Relaxed structures: K2AgAuS2

The Ag and Au atoms of K2AgAuS2 were arranged in different patterns on the sites that they share. All patterns used one cell of 24 atoms with 8 of these sites, and the atoms and the lattice relaxed.

K2AgAuS2 (P-6m2), P-6m2 order with 0% unlike pairs, relaxed in PBEsol (our DFT code):
{"group": "P-6m2", "cell": {"a": 4.265, "c": 9.244}, "sites": [["Ag", "1c", "1/3", "2/3", 0], ["Au", "1f", "2/3", "1/3", 0.5], ["K", "2g", 0, 0, 0.2484], ["S", "1d", "1/3", "2/3", 0.5], ["S", "1e", "2/3", "1/3", 0]]}

K2AgAuS2 (P-6m2), P-6m2 order with 0% unlike pairs, relaxed in r2SCAN (VASP):
{"group": "P-6m2", "cell": {"a": 4.321, "c": 9.208}, "sites": [["Ag", "1c", "1/3", "2/3", 0], ["Au", "1f", "2/3", "1/3", 0.5], ["K", "2g", 0, 0, 0.2485], ["S", "1d", "1/3", "2/3", 0.5], ["S", "1e", "2/3", "1/3", 0]]}

K2AgAuS2 (Pmmn), relaxed in PBEsol (our DFT code):
{"group": "Pmmn", "origin": 2, "cell": {"a": 4.294, "b": 9.252, "c": 7.343}, "sites": [["Ag", "2b", 0.25, 0.75, 0.9175], ["Au", "2a", 0.25, 0.25, 0.5766], ["K", "4e", 0.25, 0.5028, 0.2527], ["S", "2a", 0.25, 0.25, 0.9188], ["S", "2b", 0.25, 0.75, 0.5781]]}

K2AgAuS2 (Pmmn), relaxed in r2SCAN (VASP):
{"group": "Pmmn", "origin": 2, "cell": {"a": 4.366, "b": 9.212, "c": 7.482}, "sites": [["Ag", "2b", 0.25, 0.75, 0.9154], ["Au", "2a", 0.25, 0.25, 0.5572], ["K", "4e", 0.25, 0.5078, 0.2475], ["S", "2a", 0.25, 0.25, 0.9266], ["S", "2b", 0.25, 0.75, 0.5718]]}

K2AgAuS2 (P-6m2), P-6m2 order with 50% unlike pairs, unstable to distortion according to a learned potential, relaxed in PBEsol (our DFT code):
{"group": "P-6m2", "cell": {"a": 8.531, "c": 9.246}, "sites": [["Ag", "1a", 0, 0, 0], ["Ag", "3k", 0.3334, 0.1667, 0.5], ["Au", "1d", "1/3", "2/3", 0.5], ["Au", "3j", 0.0008, 0.5004, 0], ["K", "2i", "2/3", "1/3", 0.2483], ["K", "6n", 0.1687, 0.3373, 0.2519], ["S", "1b", 0, 0, 0.5], ["S", "1c", "1/3", "2/3", 0], ["S", "3j", 0.3348, 0.1674, 0], ["S", "3k", 0.0009, 0.5005, 0.5]]}

K2AgAuS2 (P-6m2), P-6m2 order with 50% unlike pairs, unstable to distortion according to a learned potential, relaxed in r2SCAN (VASP):
{"group": "P-6m2", "cell": {"a": 8.644, "c": 9.196}, "sites": [["Ag", "1a", 0, 0, 0], ["Ag", "3k", 0.3337, 0.1668, 0.5], ["Au", "1d", "1/3", "2/3", 0.5], ["Au", "3j", 0.0016, 0.5008, 0], ["K", "2i", "2/3", "1/3", 0.2478], ["K", "6n", 0.1688, 0.3376, 0.2518], ["S", "1b", 0, 0, 0.5], ["S", "1c", "1/3", "2/3", 0], ["S", "3j", 0.3355, 0.1677, 0], ["S", "3k", 0.0015, 0.5007, 0.5]]}
